Crystal record: Fe2Pd7 (P-62m)

This crystal was modelled from Fe2Ni7 (P-62m) by replacing Ni by Pd.

How was it computed?
The geometry is from r2SCAN (VASP, 500 eV cutoff) under symmetry constraints. Single-point runs followed with optPBE-vdW (VASP). Values from PBEsol (VASP) and the machine-learned potential PET-OMat-S follow a separate relaxation.

Computing times, on virtual CPUs of a shared AMD EPYC server
Method | k-points | One run
r2SCAN (VASP) | 6×6×14 | not given
PBEsol (VASP) | 6×6×14 | not given
optPBE-vdW (VASP) | 6×6×14 | not given
PET-OMat-S | n/a | under 1 s on 1 CPU
PBEsol+DMFT (w2dynamics) | 14×6×6 | 17 min on 16 CPUs
One run is the wall time to compute the 9-atom cell from scratch, at fixed geometry with those k-points, plus any analysis of its bands, orbitals and charges, which differs between methods. DMFT's k-points and times are for primitive cells, which can have fewer atoms, and one run covers its bands and all the iterations of its loop.

optPBE-vdW is a nonlocal van der Waals functional whose exchange was fitted to molecular dimers. The density of states is a broadened average over interpolated bands, and can be 20% or more from the value at the Fermi level itself. The spins were started parallel, and another order may lie lower.

Where are the atoms?
The crystal is hexagonal (P-62m). Its primitive cell in POSCAR format:
Fe2Pd7
1.0
-3.7277 0 6.4566
7.4554 0 0
0 2.7207 0
Fe Pd
2 7
Direct
0.3333 0.6667 0
0.6667 0.3333 0
0 0 0.5
0.3141 0 0
0.6859 0.6859 0
0 0.3141 0
0.6357 0 0.5
0.3643 0.3643 0.5
0 0.6357 0.5

What does the calculation predict?
Formation energy (eV/atom): r2SCAN gives −0.117, PBEsol gives −0.044, PET-OMat-S gives −0.070
Spin moment per atom (μB): r2SCAN gives 0.98, PBEsol gives 0.95, optPBE-vdW gives 0.94
Volume per atom (Å³): r2SCAN gives 14.55, PBEsol gives 14.10, PET-OMat-S gives 14.81
Bulk modulus (GPa): PET-OMat-S gives 148
Density of states at E_F (states/eV per atom): r2SCAN gives 0.59, PBEsol gives 0.73, optPBE-vdW gives 0.74

It has no band gap in r2SCAN, and the states at the Fermi level are mainly Pd d and Fe d. Dynamical mean-field theory (PBEsol+DMFT in w2dynamics; U = 6.6 eV and J = 0.82 eV on Fe d; U = 5.1 eV and J = 0.7 eV on Pd d) describes the paramagnet at 600 K. Such results depend on U and J. The paramagnet is a metal whose carriers scatter strongly off the large moments of Fe, so no mass enhancement is given. It has unscreened d moments of up to 3.0 μB.

What is known of its stability?
At 0 K, PET-OMat-S finds a vibration that is very soft or unstable.